Relaxed structures: Zr3N2S

One point defect at a time was put into Zr3N2S: S vacancy; N interstitial. The perfect cell has 48 atoms. Its lattice was held, and the atoms relaxed.

Zr3N2S (P63/mmc), relaxed in r2SCAN+rVV10:
{"group": "P6_3/mmc", "cell": {"a": 3.283, "c": 17.656}, "sites": [["N", "4f", "1/3", "2/3", 0.5719], ["S", "2b", 0, 0, 0.25], ["Zr", "2a", 0, 0, 0], ["Zr", "4f", "1/3", "2/3", 0.1473]]}

A neutral S vacancy in Zr3N2S (P63/mmc), 48-atom cell, relaxed in r2SCAN:
{"group": "P-6m2", "cell": {"a": 6.582, "c": 17.683}, "sites": [["N", "2h", "1/3", "2/3", 0.1769], ["N", "2i", "2/3", "1/3", 0.3213], ["N", "6n", 0.1667, 0.3335, 0.3214], ["N", "6n", 0.3305, 0.1653, 0.1765], ["S", "1b", 0, 0, 0.5], ["S", "3j", 0.0001, 0.5, 0], ["S", "3k", 0.5001, 0.0001, 0.5], ["Zr", "2g", 0, 0, 0.2493], ["Zr", "2h", "1/3", "2/3", 0.3971], ["Zr", "2i", "2/3", "1/3", 0.103], ["Zr", "6n", 0.0002, 0.5001, 0.2486], ["Zr", "6n", 0.1687, 0.3374, 0.102], ["Zr", "6n", 0.3332, 0.1666, 0.3971]]}

A neutral S vacancy in Zr3N2S (P63/mmc), 48-atom cell, relaxed in PBEsol:
{"group": "P-6m2", "cell": {"a": 6.521, "c": 17.548}, "sites": [["N", "2g", 0, 0, 0.1758], ["N", "2h", "1/3", "2/3", 0.3219], ["N", "6n", 0.3333, 0.1667, 0.322], ["N", "6n", 0.5014, 0.0027, 0.1757], ["S", "1f", "2/3", "1/3", 0.5], ["S", "3j", 0.1665, 0.333, 0], ["S", "3k", 0.1668, 0.3335, 0.5], ["Zr", "2g", 0, 0, 0.3972], ["Zr", "2h", "1/3", "2/3", 0.1029], ["Zr", "2i", "2/3", "1/3", 0.2491], ["Zr", "6n", 0.1666, 0.3331, 0.2486], ["Zr", "6n", 0.3291, 0.1645, 0.1021], ["Zr", "6n", 0.5, 0, 0.3971]]}

A neutral S vacancy in Zr3N2S (P63/mmc), 48-atom cell, relaxed in r2SCAN+rVV10:
{"group": "P-6m2", "cell": {"a": 6.567, "c": 17.656}, "sites": [["N", "2h", "1/3", "2/3", 0.1767], ["N", "2i", "2/3", "1/3", 0.3213], ["N", "6n", 0.1668, 0.3335, 0.3214], ["N", "6n", 0.3305, 0.1653, 0.1765], ["S", "1b", 0, 0, 0.5], ["S", "3j", 0.5, 0, 0], ["S", "3k", 0.5001, 0.0001, 0.5], ["Zr", "2g", 0, 0, 0.2493], ["Zr", "2h", "1/3", "2/3", 0.3971], ["Zr", "2i", "2/3", "1/3", 0.1029], ["Zr", "6n", 0.0002, 0.5001, 0.2486], ["Zr", "6n", 0.1685, 0.337, 0.1019], ["Zr", "6n", 0.3332, 0.1666, 0.3972]]}

A neutral N interstitial in Zr3N2S (P63/mmc), 48-atom cell, relaxed in r2SCAN:
{"group": "P3m1", "cell": {"a": 6.582, "c": 17.683}, "sites": [["N", "1a", 0, 0, 0.6883], ["N", "1b", "1/3", "2/3", 0.0751], ["N", "1b", "1/3", "2/3", 0.4255], ["N", "1c", "2/3", "1/3", 0.5645], ["N", "1c", "2/3", "1/3", 0.9359], ["N", "3d", 0.1659, 0.3317, 0.5684], ["N", "3d", 0.1673, 0.3346, 0.9316], ["N", "3d", 0.3312, 0.1656, 0.075], ["N", "3d", 0.3314, 0.1657, 0.4245], ["S", "1a", 0, 0, 0.25], ["S", "1a", 0, 0, 0.7804], ["S", "3d", 0.5, 0.0001, 0.2498], ["S", "3d", 0.5015, 0.0029, 0.7499], ["Zr", "1a", 0, 0, 0.0029], ["Zr", "1a", 0, 0, 0.496], ["Zr", "1b", "1/3", "2/3", 0.6449], ["Zr", "1b", "1/3", "2/3", 0.8559], ["Zr", "1c", "2/3", "1/3", 0.1484], ["Zr", "1c", "2/3", "1/3", 0.3511], ["Zr", "3d", 0.0002, 0.5001, 0.004], ["Zr", "3d", 0.1671, 0.3342, 0.1488], ["Zr", "3d", 0.1677, 0.3353, 0.3513], ["Zr", "3d", 0.3463, 0.1732, 0.8584], ["Zr", "3d", 0.3467, 0.1733, 0.6418], ["Zr", "3d", 0.5005, 0.001, 0.4958]]}

A neutral N interstitial in Zr3N2S (P63/mmc), 48-atom cell, relaxed in PBEsol:
{"group": "P3m1", "cell": {"a": 6.521, "c": 17.548}, "sites": [["N", "1a", 0, 0, 0.6879], ["N", "1b", "1/3", "2/3", 0.0758], ["N", "1b", "1/3", "2/3", 0.4248], ["N", "1c", "2/3", "1/3", 0.5651], ["N", "1c", "2/3", "1/3", 0.935], ["N", "3d", 0.1666, 0.3333, 0.5691], ["N", "3d", 0.1677, 0.3354, 0.9309], ["N", "3d", 0.3315, 0.1657, 0.424], ["N", "3d", 0.3315, 0.1657, 0.0755], ["S", "1a", 0, 0, 0.2499], ["S", "1a", 0, 0, 0.7799], ["S", "3d", 0.5001, 0.0001, 0.2499], ["S", "3d", 0.5019, 0.0039, 0.75], ["Zr", "1a", 0, 0, 0.0028], ["Zr", "1a", 0, 0, 0.4963], ["Zr", "1b", "1/3", "2/3", 0.6455], ["Zr", "1b", "1/3", "2/3", 0.8556], ["Zr", "1c", "2/3", "1/3", 0.1485], ["Zr", "1c", "2/3", "1/3", 0.3509], ["Zr", "3d", 0.0006, 0.5003, 0.0041], ["Zr", "3d", 0.1669, 0.3338, 0.1488], ["Zr", "3d", 0.1673, 0.3346, 0.3512], ["Zr", "3d", 0.3449, 0.1724, 0.8587], ["Zr", "3d", 0.346, 0.173, 0.6416], ["Zr", "3d", 0.5004, 0.0008, 0.4957]]}

A neutral N interstitial in Zr3N2S (P63/mmc), 48-atom cell, relaxed in r2SCAN+rVV10:
{"group": "P3m1", "cell": {"a": 6.567, "c": 17.656}, "sites": [["N", "1a", 0, 0, 0.6882], ["N", "1b", "1/3", "2/3", 0.0751], ["N", "1b", "1/3", "2/3", 0.4255], ["N", "1c", "2/3", "1/3", 0.5644], ["N", "1c", "2/3", "1/3", 0.9359], ["N", "3d", 0.1659, 0.3319, 0.5685], ["N", "3d", 0.1673, 0.3345, 0.9315], ["N", "3d", 0.3314, 0.1657, 0.075], ["N", "3d", 0.3314, 0.1657, 0.4245], ["S", "1a", 0, 0, 0.25], ["S", "1a", 0, 0, 0.7802], ["S", "3d", 0.5, 0.0001, 0.2498], ["S", "3d", 0.5014, 0.0029, 0.7499], ["Zr", "1a", 0, 0, 0.0028], ["Zr", "1a", 0, 0, 0.4961], ["Zr", "1b", "1/3", "2/3", 0.645], ["Zr", "1b", "1/3", "2/3", 0.8558], ["Zr", "1c", "2/3", "1/3", 0.1484], ["Zr", "1c", "2/3", "1/3", 0.351], ["Zr", "3d", 0.0003, 0.5002, 0.004], ["Zr", "3d", 0.167, 0.334, 0.1488], ["Zr", "3d", 0.1676, 0.3352, 0.3512], ["Zr", "3d", 0.3464, 0.1732, 0.8584], ["Zr", "3d", 0.347, 0.1735, 0.6419], ["Zr", "3d", 0.5004, 0.0009, 0.4958]]}
